La3ScAs4Te4 (Pm)

La3ScAs4Te4 was derived from ScAsTe (Pnma) by replacing 75% of the Sc by La in an ordered pattern.

How was it computed?
HSE06: hybrid DFT (VASP), gave the structure
r2SCAN: meta-GGA DFT (VASP), relaxed for itself
MACE-MPA-0: machine-learned potential, relaxed for itself

Computing times, on virtual CPUs of a shared Intel Xeon server
Method | k-points | One run
HSE06 (VASP) | 2×4×2 | 9.8 min on 16 CPUs
r2SCAN (VASP) | 4×7×3 | 4.9 min on 4 CPUs
CAM-B3LYP (VASP) | 2×4×2 | 7.7 min on 16 CPUs
MACE-MPA-0 | n/a | under 1 s on 1 CPU
One run is the wall time to compute the 12-atom cell from scratch, at fixed geometry with those k-points, plus any analysis of its bands, orbitals and charges, which differs between methods. Semilocal runs correct the energies, forces and stresses of HSE06 (VASP) for a coarse k-mesh, and a single run's time leaves them out.

Spin-orbit coupling is left out of the properties listed below, though the crystal holds Te. The HSE06 k-mesh is coarse, which can put its gap about 0.05 eV off.

What does the calculation predict?
Property | Method and value
Band gap (eV) | HSE06 gives 0.37, r2SCAN gives 0.17
Formation energy (eV/atom) | HSE06 gives −1.401, r2SCAN gives −1.398, MACE-MPA-0 gives −1.216
Volume per atom (Å³) | HSE06 gives 26.76, r2SCAN gives 27.30, MACE-MPA-0 gives 27.46
Bulk modulus (GPa) | MACE-MPA-0 gives 56

In HSE06 the gap is nearly direct; the valence edge is mainly Te p and As p. CAM-B3LYP typically makes a semiconductor's gap 2.5 eV too wide. The hybrid CAM-B3LYP in the program VASP disagrees on the band gap, giving 2.52 eV.

What is known of its stability?
At 0 K, MACE-MPA-0 finds no imaginary vibration in a supercell of 24 atoms. Its HSE06 energy of mixing from ScAsTe and LaAsTe in the Pnma structure is +20 meV/atom.

Where are the atoms?
Monoclinic, Pm (No. 6), with a = 7.716 Å, b = 4.103 Å, c = 10.144 Å, β = 90.6°
La 1a (0.725, 0, 0.6541), 1b (0.272, 1/2, 0.3352), 1a (0.228, 0, 0.8506)
Sc 1b (0.771, 1/2, 0.1611)
As 1a (0.610, 0, 0.9672), 1b (0.432, 1/2, 0.0442), 1b (0.906, 1/2, 0.4558), 1a (0.090, 0, 0.5356)
Te 1a (0.604, 0, 0.3369), 1b (0.404, 1/2, 0.6479), 1b (0.900, 1/2, 0.8618), 1a (0.057, 0, 0.1496)